Computed properties of Mn2CoZnC (P4/mmm)

The starting structure is a calculated one from the Alexandria database (agm001630152).

Method
We optimised the atoms and lattice with plane-wave PBEsol in VASP, keeping the symmetry. For comparison we relaxed it with the machine-learned potential PET-OMat-S and SCAN (VASP).

Computing times, on virtual CPUs of a shared Intel Xeon server
Method | k-points | One run
PBEsol (VASP) | 9×9×10 | not given
SCAN (VASP) | 9×9×10 | not given
RPA@PBEsol (VASP) | n/a | not given
PET-OMat-S | n/a | under 1 s on 1 CPU
PBEsol+DMFT (w2dynamics) | 16×16×16 | 9 min on 8 CPUs
One run is the wall time to compute the 5-atom cell from scratch, at fixed geometry with those k-points, plus any analysis of its bands, orbitals and charges, which differs between methods. The RPA's time for a cell covers about twenty starts of its program, on the primitive cell and several k-meshes, which count as one run. DMFT's k-points and times are for primitive cells, which can have fewer atoms, and one run covers its bands and all the iterations of its loop.

The formation energy's elemental references include diamond-cubic C and antiferromagnetic fcc Mn. The anisotropy is the energy with the spins across an axis, as a mean over such directions, less that with them along it. Here that axis is the crystal's main axis of symmetry. It is the spin-orbit part alone, with no dipolar or shape energy, for a perfectly ordered crystal at 0 K, from the magnetic force theorem on a finer k-mesh than the one listed (in the first method, 17×17×17). In tests on 17 metals, PBEsol gave the measured sign for 16, but came within a factor of two for only 10. Bulk Mn2CoZnC was computed with parallel spins. At its relaxed geometry under PBEsol, one antiparallel start ends about 30 meV per magnetic atom higher, and no other order was tried.

Structure
The crystal is tetragonal, P4/mmm (No. 123), with a = 3.800 Å, c = 3.706 Å. Its sites are C 1b (0, 0, 1/2); Mn 2e (0, 1/2, 1/2); Co 1a (0, 0, 0); Zn 1c (1/2, 1/2, 0).

Properties
Property | Method and value
Formation energy (eV/atom) | PBEsol gives −0.061, PET-OMat-S gives −0.086
Spin moment per atom (μB) | PBEsol gives 0.98, SCAN gives 1.51
Volume per atom (Å³) | PBEsol gives 10.70, PET-OMat-S gives 11.01
Magnetocrystalline anisotropy (positive for an easy axis), in meV/atom | PBEsol gives 0.313

It has no band gap in PBEsol, and the states at the Fermi level are mainly Mn d and Co d. VdW-DF2 in the program VASP disagrees on the volume per atom, giving 11.89 Å³. Dynamical mean-field theory (PBEsol+DMFT in w2dynamics; U = 7.3 eV and J = 0.88 eV on Co d; U = 6 eV and J = 0.76 eV on Mn d) describes the paramagnet at 600 K. Such results depend on U and J. The paramagnet is a bad metal, in which d electrons of Mn scatter too strongly to form quasiparticles, so it has no mass enhancement. It has unscreened d moments of up to 2.0 μB.

Stability
At 0 K, PBEsol finds no imaginary vibration at the zone centre. The RPA's numerical error is about 5 meV per atom in a crystal with a clear gap and 15 in one without (40 in a magnetic metal), or at times three times that, so it doesn't resolve smaller differences. Its formation energies count from magnetic elements whose own energies can be 0.1 to 0.2 eV per atom off. In RPA@PBEsol (VASP), at the PBEsol geometry and so with some strain energy, this crystal's formation energy from the elements is −0.009 eV/atom.